Al4W5 (I4/mmm)

Al4W5 was built from Ta4W5 (I4/mmm) by replacing Ta by Al.

How was it computed?
We optimised the atoms and lattice with plane-wave r2SCAN, keeping the symmetry. For comparison we relaxed it with the hybrid HISS, PBEsol and the machine-learned potential MACE-MPA-0.

Computing times, on virtual CPUs of a shared Intel Xeon server
Method | k-points | One run
r2SCAN | 11×11×11 | 2.3 min on 1 CPU
PBEsol | 11×11×11 | 1.8 min on 1 CPU
r2SCAN+SOC | 11×11×11 | 3.2 min on 2 CPUs
HISS | 10×10×10 | 85 s on 16 CPUs
MACE-MPA-0 | n/a | under 1 s on 1 CPU
One run is the wall time to compute the 9-atom cell from scratch, at fixed geometry with those k-points, plus any analysis of its bands, orbitals and charges, which differs between methods.

A machine-learned potential finds that this structure, once disturbed, distorts and gains at least 7 meV per atom. HISS tends to make a metal's bands too wide and its moments too large, so a GGA is often nearer to measurement. HISS is a doubly range-separated hybrid on PBE, with exact exchange only at middle range. The density of states is a broadened average over interpolated bands, and can be 20% or more from the value at the Fermi level itself.

What does the calculation predict?
Property | r2SCAN | HISS | PBEsol | MACE-MPA-0
Formation energy (eV/atom) | 0.042 | n/a | 0.059 | 0.035
Volume per atom (Å³) | 15.50 | 15.35 | 15.38 | 15.48
Density of states at E_F (states/eV per atom) | 0.58 | 0.42 | 0.61 | n/a
Highest phonon at Γ (cm⁻¹) | n/a | n/a | 351 | 292

It has no band gap in r2SCAN, and the states at the Fermi level are mainly W d. It has none in HISS either. The force field EAM disagrees on the volume per atom, giving 16.69 Å³.

What is known of its stability?
At 0 K, r2SCAN finds it unstable against strain. In r2SCAN it is unstable against its elements.

Where are the atoms?
The crystal is tetragonal, I4/mmm (No. 139), with a = 9.205 Å, c = 3.294 Å. Its sites are Al 8i (0, 0.325, 0); W 2a (0, 0, 0), 8h (0.330, 0.330, 0).